Relaxed structures: GeWO5

Hydrostatic pressure was applied to GeWO5. The atoms and the lattice relaxed at each pressure.

GeWO5 (I4mm), unstable to distortion according to a learned potential, relaxed in PBEsol (ABINIT):
{"group": "I4mm", "cell": {"a": 5.052, "c": 8.814}, "sites": [["Ge", "2a", 0, 0, 0.794], ["O", "2a", 0, 0, 0.9996], ["O", "8c", 0.2481, 0.2481, 0.751], ["W", "2a", 0, 0, 0.2024]]}

GeWO5 (I4mm), at 1.5 GPa, relaxed in PBEsol (ABINIT):
{"group": "I4mm", "cell": {"a": 5.043, "c": 8.747}, "sites": [["Ge", "2a", 0, 0, 0.7932], ["O", "2a", 0, 0, 0.9993], ["O", "8c", 0.2479, 0.2479, 0.7511], ["W", "2a", 0, 0, 0.203]]}

GeWO5 (I4mm), at 3 GPa, relaxed in PBEsol (ABINIT):
{"group": "I4mm", "cell": {"a": 5.036, "c": 8.681}, "sites": [["Ge", "2a", 0, 0, 0.7923], ["O", "2a", 0, 0, 0.9991], ["O", "8c", 0.2478, 0.2478, 0.7513], ["W", "2a", 0, 0, 0.2036]]}

GeWO5 (I4mm), at 4.5 GPa, relaxed in PBEsol (ABINIT):
{"group": "I4mm", "cell": {"a": 5.029, "c": 8.616}, "sites": [["Ge", "2a", 0, 0, 0.7913], ["O", "2a", 0, 0, 0.9988], ["O", "8c", 0.2476, 0.2476, 0.7514], ["W", "2a", 0, 0, 0.2042]]}

GeWO5 (I4mm), at 6 GPa, relaxed in PBEsol (ABINIT):
{"group": "I4mm", "cell": {"a": 5.023, "c": 8.551}, "sites": [["Ge", "2a", 0, 0, 0.7903], ["O", "2a", 0, 0, 0.9986], ["O", "8c", 0.2475, 0.2475, 0.7515], ["W", "2a", 0, 0, 0.2049]]}
